Relaxed structures: SnSiGe2

In SnSiGe2, one Sn atom in 12 (site 1 of 4) was replaced by Al, Sb or Bi. All runs used one cell of 48 atoms, in which the atoms and the lattice relaxed.

SnSiGe2 (P3m1), relaxed in r2SCAN:
{"group": "P3m1", "cell": {"a": 4.11, "c": 27.231}, "sites": [["Ge", "1a", 0, 0, 0.1341], ["Ge", "1a", 0, 0, 0.3833], ["Ge", "1a", 0, 0, 0.6168], ["Ge", "1a", 0, 0, 0.8674], ["Ge", "1b", "1/3", "2/3", 0.0008], ["Ge", "1b", "1/3", "2/3", 0.2676], ["Ge", "1b", "1/3", "2/3", 0.5001], ["Ge", "1b", "1/3", "2/3", 0.7331], ["Si", "1a", 0, 0, 0.4725], ["Si", "1a", 0, 0, 0.7061], ["Si", "1b", "1/3", "2/3", 0.3559], ["Si", "1b", "1/3", "2/3", 0.5893], ["Sn", "1a", 0, 0, 0.2308], ["Sn", "1a", 0, 0, 0.9641], ["Sn", "1b", "1/3", "2/3", 0.0975], ["Sn", "1b", "1/3", "2/3", 0.8308]]}

SnSiGe2 (P3m1), relaxed in PBEsol:
{"group": "P3m1", "cell": {"a": 4.101, "c": 27.161}, "sites": [["Ge", "1a", 0, 0, 0.1344], ["Ge", "1a", 0, 0, 0.3837], ["Ge", "1a", 0, 0, 0.6164], ["Ge", "1a", 0, 0, 0.8671], ["Ge", "1b", "1/3", "2/3", 0.0007], ["Ge", "1b", "1/3", "2/3", 0.2682], ["Ge", "1b", "1/3", "2/3", 0.5], ["Ge", "1b", "1/3", "2/3", 0.7324], ["Si", "1a", 0, 0, 0.4729], ["Si", "1a", 0, 0, 0.7058], ["Si", "1b", "1/3", "2/3", 0.3567], ["Si", "1b", "1/3", "2/3", 0.5894], ["Sn", "1a", 0, 0, 0.2311], ["Sn", "1a", 0, 0, 0.9637], ["Sn", "1b", "1/3", "2/3", 0.0975], ["Sn", "1b", "1/3", "2/3", 0.8301]]}

Al substituting for Sn (site 1 of 4) in SnSiGe2 (P3m1), 1 in 12, relaxed in r2SCAN:
{"group": "P31m", "cell": {"a": 7.079, "c": 27.254}, "sites": [["Al", "1a", 0, 0, 0.7696], ["Ge", "1a", 0, 0, 0.1323], ["Ge", "1a", 0, 0, 0.3837], ["Ge", "1a", 0, 0, 0.6168], ["Ge", "1a", 0, 0, 0.8606], ["Ge", "2b", "1/3", "2/3", 0.1319], ["Ge", "2b", "1/3", "2/3", 0.3836], ["Ge", "2b", "1/3", "2/3", 0.6176], ["Ge", "2b", "1/3", "2/3", 0.8647], ["Ge", "3c", 0, 0.6665, 0.5003], ["Ge", "3c", 0, 0.6666, 0.267], ["Ge", "3c", 0, 0.6674, 0.9979], ["Ge", "3c", 0, 0.684, 0.7337], ["Si", "1a", 0, 0, 0.2944], ["Si", "1a", 0, 0, 0.528], ["Si", "2b", "1/3", "2/3", 0.2944], ["Si", "2b", "1/3", "2/3", 0.5284], ["Si", "3c", 0, 0.6664, 0.4113], ["Si", "3c", 0, 0.6673, 0.6458], ["Sn", "1a", 0, 0, 0.036], ["Sn", "2b", "1/3", "2/3", 0.0354], ["Sn", "2b", "1/3", "2/3", 0.7681], ["Sn", "3c", 0, 0.6664, 0.1695], ["Sn", "3c", 0, 0.6717, 0.9014]]}

Al substituting for Sn (site 1 of 4) in SnSiGe2 (P3m1), 1 in 12, relaxed in PBEsol:
{"group": "P31m", "cell": {"a": 7.068, "c": 27.177}, "sites": [["Al", "1a", 0, 0, 0.2303], ["Ge", "1a", 0, 0, 0.1394], ["Ge", "1a", 0, 0, 0.3835], ["Ge", "1a", 0, 0, 0.6161], ["Ge", "1a", 0, 0, 0.8674], ["Ge", "2b", "1/3", "2/3", 0.1359], ["Ge", "2b", "1/3", "2/3", 0.3826], ["Ge", "2b", "1/3", "2/3", 0.6162], ["Ge", "2b", "1/3", "2/3", 0.8677], ["Ge", "3c", 0, 0.3151, 0.2669], ["Ge", "3c", 0, 0.3329, 0.0021], ["Ge", "3c", 0, 0.3333, 0.7323], ["Ge", "3c", 0, 0.3336, 0.4995], ["Si", "1a", 0, 0, 0.4724], ["Si", "1a", 0, 0, 0.7054], ["Si", "2b", "1/3", "2/3", 0.4718], ["Si", "2b", "1/3", "2/3", 0.7055], ["Si", "3c", 0, 0.3327, 0.355], ["Si", "3c", 0, 0.3336, 0.5887], ["Sn", "1a", 0, 0, 0.9638], ["Sn", "2b", "1/3", "2/3", 0.2325], ["Sn", "2b", "1/3", "2/3", 0.9641], ["Sn", "3c", 0, 0.3288, 0.0985], ["Sn", "3c", 0, 0.3335, 0.8298]]}

Sb substituting for Sn (site 1 of 4) in SnSiGe2 (P3m1), 1 in 12, relaxed in r2SCAN:
{"group": "P31m", "cell": {"a": 7.13, "c": 27.244}, "sites": [["Ge", "1a", 0, 0, 0.1333], ["Ge", "1a", 0, 0, 0.3835], ["Ge", "1a", 0, 0, 0.6158], ["Ge", "1a", 0, 0, 0.8675], ["Ge", "2b", "1/3", "2/3", 0.1332], ["Ge", "2b", "1/3", "2/3", 0.3835], ["Ge", "2b", "1/3", "2/3", 0.6161], ["Ge", "2b", "1/3", "2/3", 0.8665], ["Ge", "3c", 0, 0.6628, 0.7306], ["Ge", "3c", 0, 0.6665, 0.4998], ["Ge", "3c", 0, 0.6667, 0.2674], ["Ge", "3c", 0, 0.667, 0.0001], ["Sb", "1a", 0, 0, 0.7685], ["Si", "1a", 0, 0, 0.2942], ["Si", "1a", 0, 0, 0.5266], ["Si", "2b", "1/3", "2/3", 0.2942], ["Si", "2b", "1/3", "2/3", 0.5269], ["Si", "3c", 0, 0.6666, 0.4106], ["Si", "3c", 0, 0.6674, 0.6421], ["Sn", "1a", 0, 0, 0.0365], ["Sn", "2b", "1/3", "2/3", 0.0364], ["Sn", "2b", "1/3", "2/3", 0.7699], ["Sn", "3c", 0, 0.6647, 0.9032], ["Sn", "3c", 0, 0.6666, 0.1696]]}

Sb substituting for Sn (site 1 of 4) in SnSiGe2 (P3m1), 1 in 12, relaxed in PBEsol:
{"group": "P31m", "cell": {"a": 7.109, "c": 27.2}, "sites": [["Ge", "1a", 0, 0, 0.1336], ["Ge", "1a", 0, 0, 0.384], ["Ge", "1a", 0, 0, 0.6152], ["Ge", "1a", 0, 0, 0.8669], ["Ge", "2b", "1/3", "2/3", 0.1337], ["Ge", "2b", "1/3", "2/3", 0.384], ["Ge", "2b", "1/3", "2/3", 0.6154], ["Ge", "2b", "1/3", "2/3", 0.8662], ["Ge", "3c", 0, 0.6623, 0.7297], ["Ge", "3c", 0, 0.6665, 0.4997], ["Ge", "3c", 0, 0.6667, 0], ["Ge", "3c", 0, 0.6667, 0.2684], ["Sb", "1a", 0, 0, 0.7678], ["Si", "1a", 0, 0, 0.2948], ["Si", "1a", 0, 0, 0.526], ["Si", "2b", "1/3", "2/3", 0.2947], ["Si", "2b", "1/3", "2/3", 0.5262], ["Si", "3c", 0, 0.6666, 0.4105], ["Si", "3c", 0, 0.6673, 0.6412], ["Sn", "1a", 0, 0, 0.037], ["Sn", "2b", "1/3", "2/3", 0.0371], ["Sn", "2b", "1/3", "2/3", 0.7695], ["Sn", "3c", 0, 0.6651, 0.9033], ["Sn", "3c", 0, 0.6667, 0.1708]]}

Bi substituting for Sn (site 1 of 4) in SnSiGe2 (P3m1), 1 in 12, spin-polarized, relaxed in r2SCAN:
{"group": "P31m", "cell": {"a": 7.132, "c": 27.368}, "sites": [["Bi", "1a", 0, 0, 0.2305], ["Ge", "1a", 0, 0, 0.1283], ["Ge", "1a", 0, 0, 0.3841], ["Ge", "1a", 0, 0, 0.617], ["Ge", "1a", 0, 0, 0.8674], ["Ge", "2b", "1/3", "2/3", 0.1336], ["Ge", "2b", "1/3", "2/3", 0.3851], ["Ge", "2b", "1/3", "2/3", 0.6171], ["Ge", "2b", "1/3", "2/3", 0.8659], ["Ge", "3c", 0, 0.3328, 0.7328], ["Ge", "3c", 0, 0.3332, 0.501], ["Ge", "3c", 0, 0.3361, 0.9991], ["Ge", "3c", 0, 0.3457, 0.2706], ["Si", "1a", 0, 0, 0.4733], ["Si", "1a", 0, 0, 0.7059], ["Si", "2b", "1/3", "2/3", 0.4738], ["Si", "2b", "1/3", "2/3", 0.7061], ["Si", "3c", 0, 0.3332, 0.5898], ["Si", "3c", 0, 0.3354, 0.3583], ["Sn", "1a", 0, 0, 0.9642], ["Sn", "2b", "1/3", "2/3", 0.2304], ["Sn", "2b", "1/3", "2/3", 0.962], ["Sn", "3c", 0, 0.3319, 0.8301], ["Sn", "3c", 0, 0.3378, 0.0956]]}

Bi substituting for Sn (site 1 of 4) in SnSiGe2 (P3m1), 1 in 12, spin-polarized, relaxed in PBEsol:
{"group": "P31m", "cell": {"a": 7.116, "c": 27.279}, "sites": [["Bi", "1a", 0, 0, 0.769], ["Ge", "1a", 0, 0, 0.1329], ["Ge", "1a", 0, 0, 0.3835], ["Ge", "1a", 0, 0, 0.6154], ["Ge", "1a", 0, 0, 0.8709], ["Ge", "2b", "1/3", "2/3", 0.1346], ["Ge", "2b", "1/3", "2/3", 0.3835], ["Ge", "2b", "1/3", "2/3", 0.6145], ["Ge", "2b", "1/3", "2/3", 0.8661], ["Ge", "3c", 0, 0.6542, 0.7288], ["Ge", "3c", 0, 0.6639, 0.0009], ["Ge", "3c", 0, 0.6669, 0.4991], ["Ge", "3c", 0, 0.6671, 0.2681], ["Si", "1a", 0, 0, 0.2946], ["Si", "1a", 0, 0, 0.5262], ["Si", "2b", "1/3", "2/3", 0.2944], ["Si", "2b", "1/3", "2/3", 0.5256], ["Si", "3c", 0, 0.6651, 0.6408], ["Si", "3c", 0, 0.6668, 0.4101], ["Sn", "1a", 0, 0, 0.0362], ["Sn", "2b", "1/3", "2/3", 0.0384], ["Sn", "2b", "1/3", "2/3", 0.7693], ["Sn", "3c", 0, 0.6623, 0.9044], ["Sn", "3c", 0, 0.6682, 0.1708]]}
